Relaxed structures: HfVAu4

Films of HfVAu4 with (101) faces were cut to different thicknesses. Each has the bulk's composition, and bare surfaces. The in-plane lattice was held at the bulk's, and all atoms relaxed.

HfVAu4 (P4/mmm), spin-polarized, relaxed in r2SCAN:
{"group": "P4/mmm", "cell": {"a": 3.501, "c": 8.631}, "sites": [["Au", "2g", 0, 0, 0.3384], ["Au", "2h", 0.5, 0.5, 0.1692], ["Hf", "1a", 0, 0, 0], ["V", "1d", 0.5, 0.5, 0.5]]}

The (101) surface of HfVAu4 (P4/mmm), 6.4 Å film, spin-polarized, relaxed in r2SCAN:
12
Lattice="9.3157 0 0 0 3.5005 0 0 0 18.3895" pbc="T T F"
Au 9.042 1.75 5.998
Au 4.792 0 7.06
Hf 7.641 0 7.439
Au 1.274 0 7.846
V 3.223 1.75 8.454
Au 5.93 1.75 8.979
Au 8.725 1.75 9.411
V 2.116 1.75 9.935
Au 4.066 0 10.543
Hf 7.014 0 10.951
Au 0.547 0 11.33
Au 5.613 1.75 12.392

The (101) surface of HfVAu4 (P4/mmm), 6.4 Å film, spin-polarized, relaxed in PBEsol:
12
Lattice="9.1873 0 0 0 3.4654 0 0 0 18.3895" pbc="T T F"
Au 9.001 1.733 6.045
Au 4.723 0 7.06
Hf 7.532 0 7.429
Au 1.242 0 7.881
V 3.183 1.733 8.44
Au 5.85 1.733 8.978
Au 8.604 1.733 9.412
V 2.082 1.733 9.949
Au 4.024 0 10.508
Hf 6.921 0 10.96
Au 0.543 0 11.329
Au 5.452 1.733 12.345

The (101) surface of HfVAu4 (P4/mmm), 9.6 Å film, spin-polarized, relaxed in r2SCAN:
18
Lattice="9.3157 0 0 0 3.5005 0 0 0 21.5989" pbc="T T F"
Au 0.505 1.75 6.478
Au 5.111 0 6.578
Hf 8.029 0 7.474
V 3.323 1.75 7.683
Au 1.408 0 8.616
Au 6.02 1.75 8.605
Au 3.967 0 9.741
Au 8.676 1.75 9.697
Hf 6.665 0 10.799
V 2.007 1.75 10.799
Au 0.047 0 11.858
Au 4.654 1.75 11.902
Au 2.606 0 12.983
Au 7.309 1.75 12.994
V 0.691 1.75 13.916
Hf 5.301 0 14.125
Au 8.219 0 15.021
Au 3.509 1.75 15.121

The (101) surface of HfVAu4 (P4/mmm), 9.6 Å film, spin-polarized, relaxed in PBEsol:
18
Lattice="9.1873 0 0 0 3.4654 0 0 0 21.5989" pbc="T T F"
Au 4.974 0 6.645
Au 0.575 1.733 6.551
Hf 7.906 0 7.449
V 3.27 1.733 7.769
Au 5.923 1.733 8.62
Au 1.378 0 8.674
Au 8.554 1.733 9.68
Au 3.908 0 9.783
Hf 6.573 0 10.799
V 1.979 1.733 10.799
Au 0.051 0 11.816
Au 4.592 1.733 11.919
Au 2.58 0 12.925
Au 7.223 1.733 12.979
V 0.689 1.733 13.83
Hf 5.24 0 14.15
Au 8.172 0 14.953
Au 3.383 1.733 15.047

The (101) surface of HfVAu4 (P4/mmm), 12.8 Å film, spin-polarized, relaxed in r2SCAN:
24
Lattice="9.3157 0 0 0 3.5005 0 0 0 24.8084" pbc="T T F"
Au 0.493 1.75 6.464
Au 5.1 0 6.551
Hf 8.023 0 7.471
V 3.313 1.75 7.673
Au 1.397 0 8.601
Au 6.008 1.75 8.573
Au 3.957 0 9.733
Au 8.674 1.75 9.709
Hf 6.663 0 10.748
V 1.994 1.75 10.776
Au 0.051 0 11.889
Au 4.657 1.75 11.887
Au 2.638 0 12.919
Au 7.348 1.75 12.921
V 0.695 1.75 14.032
Hf 5.342 0 14.06
Au 8.047 0 15.075
Au 3.33 1.75 15.1
Au 1.292 0 16.207
Au 5.996 1.75 16.236
V 8.692 1.75 17.136
Hf 3.982 0 17.337
Au 6.904 0 18.257
Au 2.196 1.75 18.344

The (101) surface of HfVAu4 (P4/mmm), 12.8 Å film, spin-polarized, relaxed in PBEsol:
24
Lattice="9.1873 0 0 0 3.4654 0 0 0 24.8084" pbc="T T F"
Au 4.962 0 6.63
Au 0.575 1.733 6.561
Hf 7.905 0 7.46
V 3.259 1.733 7.762
Au 5.908 1.733 8.607
Au 1.364 0 8.685
Au 8.555 1.733 9.721
Au 3.89 0 9.782
Hf 6.572 0 10.759
V 1.965 1.733 10.801
Au 0.063 0 11.88
Au 4.575 1.733 11.898
Au 2.589 0 12.928
Au 7.264 1.733 12.91
Hf 5.267 0 14.049
V 0.686 1.733 14.007
Au 7.948 0 15.026
Au 3.284 1.733 15.088
Au 1.288 0 16.123
Au 5.93 1.733 16.202
V 8.58 1.733 17.046
Hf 3.933 0 17.349
Au 6.877 0 18.178
Au 2.077 1.733 18.247
